Relaxed structures: Zn3SeTe2

One point defect at a time was put into Zn3SeTe2: Se-on-Te antisite (site 2 of 4); O interstitial. The perfect cell has 36 atoms. Its lattice was held, and the atoms relaxed.

A neutral Se-on-Te antisite (site 2 of 4) in Zn3SeTe2 (P3m1), 36-atom cell, relaxed in PBEsol:
{"group": "P31m", "cell": {"a": 7.264, "c": 20.505}, "sites": [["Se", "1a", 0, 0, 0.4578], ["Se", "3c", 0, 0.3308, 0.62], ["Se", "3c", 0, 0.6689, 0.2976], ["Te", "1a", 0, 0, 0.9577], ["Te", "2b", "1/3", "2/3", 0.4587], ["Te", "2b", "1/3", "2/3", 0.9579], ["Te", "3c", 0, 0.3345, 0.132], ["Te", "3c", 0, 0.666, 0.7838], ["Zn", "1a", 0, 0, 0.336], ["Zn", "1a", 0, 0, 0.8295], ["Zn", "2b", "1/3", "2/3", 0.331], ["Zn", "2b", "1/3", "2/3", 0.8301], ["Zn", "3c", 0, 0.3169, 0.5004], ["Zn", "3c", 0, 0.3333, 0.0041], ["Zn", "3c", 0, 0.6661, 0.6551], ["Zn", "3c", 0, 0.6685, 0.1783]]}

A neutral O interstitial in Zn3SeTe2 (P3m1), 36-atom cell, relaxed in PBEsol:
37
Lattice="0 7.2641 0 -6.2909 -3.632 0 0 0 20.5052" pbc="T T T"
Zn 0 7.204 0.033
Zn -4.247 -0.049 0.119
Zn -2.044 3.583 0.119
Te 0 7.227 2.639
Te -4.212 -0.027 2.702
Te -2.078 3.605 2.702
Zn -4.197 2.405 3.587
Zn 0 2.365 3.606
Zn -2.094 6.037 3.587
Se -4.198 2.41 6.011
Se 0 2.383 6.019
Se -2.093 6.042 6.011
Zn -2.108 1.198 6.707
Zn -4.183 4.83 6.707
Zn 0 4.81 6.671
Te -4.192 -2.407 9.313
Te -2.099 1.225 9.313
Te 0 4.803 9.27
Zn 0 7.22 10.14
Zn -4.186 0.019 10.244
Zn -2.105 3.651 10.244
Se 0 7.242 12.539
Se -4.188 0.085 12.674
Se -2.103 3.717 12.674
Zn 0 2.457 13.156
Zn -2.085 -1.117 13.33
Zn -4.205 2.515 13.33
O 0 1.698 14.862
Te -2.109 -1.004 16.003
Te -4.182 2.629 16.003
Te 0 2.505 16.611
Zn 0 5.097 16.912
Zn -4.033 -2.304 17.155
Zn -2.257 1.328 17.155
Te 0 4.795 19.564
Te -2.148 1.154 19.735
Te -4.143 4.787 19.735
